Relaxed structures: RbAgO

Biaxial strain was applied to RbAgO in the (001) plane. Positive strain is tensile. The atoms and the rest of the lattice relaxed, so that the only stress is the imposed one.

RbAgO (I4/mmm), relaxed in PBE (SIESTA):
{"group": "I4/mmm", "cell": {"a": 10.254, "c": 5.88}, "sites": [["Ag", "8h", 0.1451, 0.1451, 0], ["O", "8i", 0, 0.2885, 0], ["Rb", "8j", 0, 0.3148, 0.5]]}

RbAgO (I4/mmm), -0.5% biaxial strain in the (001) plane, relaxed in r2SCAN (VASP):
{"group": "I4/mmm", "cell": {"a": 9.986, "c": 5.822}, "sites": [["Ag", "8h", 0.1457, 0.1457, 0], ["O", "8i", 0, 0.2901, 0], ["Rb", "8j", 0, 0.313, 0.5]]}

RbAgO (I4/mmm), -0.5% biaxial strain in the (001) plane, relaxed in PBEsol (GPAW):
{"group": "I4/mmm", "cell": {"a": 9.904, "c": 5.795}, "sites": [["Ag", "8h", 0.1455, 0.1455, 0], ["O", "8i", 0, 0.2903, 0], ["Rb", "8j", 0, 0.3119, 0.5]]}

RbAgO (I4/mmm), -0.5% biaxial strain in the (001) plane, relaxed in PBE (SIESTA):
{"group": "I4/mmm", "cell": {"a": 10.196, "c": 5.901}, "sites": [["Ag", "8h", 0.1456, 0.1456, 0], ["O", "8i", 0, 0.2897, 0], ["Rb", "8j", 0, 0.314, 0.5]]}

RbAgO (I4/mmm), -1% biaxial strain in the (001) plane, relaxed in r2SCAN (VASP):
{"group": "I4/mmm", "cell": {"a": 9.936, "c": 5.838}, "sites": [["Ag", "8h", 0.1462, 0.1462, 0], ["O", "8i", 0, 0.2913, 0], ["Rb", "8j", 0, 0.3118, 0.5]]}

RbAgO (I4/mmm), -1% biaxial strain in the (001) plane, relaxed in PBEsol (GPAW):
{"group": "I4/mmm", "cell": {"a": 9.854, "c": 5.81}, "sites": [["Ag", "8h", 0.146, 0.146, 0], ["O", "8i", 0, 0.2915, 0], ["Rb", "8j", 0, 0.3108, 0.5]]}

RbAgO (I4/mmm), -1% biaxial strain in the (001) plane, relaxed in PBE (SIESTA):
{"group": "I4/mmm", "cell": {"a": 10.145, "c": 5.919}, "sites": [["Ag", "8h", 0.1461, 0.1461, 0], ["O", "8i", 0, 0.2908, 0], ["Rb", "8j", 0, 0.3132, 0.5]]}

RbAgO (I4/mmm), -1.5% biaxial strain in the (001) plane, relaxed in r2SCAN (VASP):
{"group": "I4/mmm", "cell": {"a": 9.886, "c": 5.853}, "sites": [["Ag", "8h", 0.1467, 0.1467, 0], ["O", "8i", 0, 0.2924, 0], ["Rb", "8j", 0, 0.3106, 0.5]]}

RbAgO (I4/mmm), -1.5% biaxial strain in the (001) plane, relaxed in PBEsol (GPAW):
{"group": "I4/mmm", "cell": {"a": 9.804, "c": 5.828}, "sites": [["Ag", "8h", 0.1465, 0.1465, 0], ["O", "8i", 0, 0.2926, 0], ["Rb", "8j", 0, 0.3097, 0.5]]}

RbAgO (I4/mmm), -1.5% biaxial strain in the (001) plane, relaxed in PBE (SIESTA):
{"group": "I4/mmm", "cell": {"a": 10.093, "c": 5.937}, "sites": [["Ag", "8h", 0.1466, 0.1466, 0], ["O", "8i", 0, 0.2919, 0], ["Rb", "8j", 0, 0.3122, 0.5]]}

RbAgO (I4/mmm), -1.5% biaxial strain in the (001) plane, other dimensions held, relaxed in r2SCAN (VASP):
{"group": "I4/mmm", "cell": {"a": 9.886, "c": 5.802}, "sites": [["Ag", "8h", 0.1467, 0.1467, 0], ["O", "8i", 0, 0.2923, 0], ["Rb", "8j", 0, 0.3107, 0.5]]}

RbAgO (I4/mmm), -1.5% biaxial strain in the (001) plane, other dimensions held, relaxed in PBEsol (GPAW):
{"group": "I4/mmm", "cell": {"a": 9.804, "c": 5.778}, "sites": [["Ag", "8h", 0.1465, 0.1465, 0], ["O", "8i", 0, 0.2925, 0], ["Rb", "8j", 0, 0.3097, 0.5]]}

RbAgO (I4/mmm), -1.5% biaxial strain in the (001) plane, other dimensions held, relaxed in PBE (SIESTA):
{"group": "I4/mmm", "cell": {"a": 10.093, "c": 5.883}, "sites": [["Ag", "8h", 0.1467, 0.1467, 0], ["O", "8i", 0, 0.2918, 0], ["Rb", "8j", 0, 0.3124, 0.5]]}
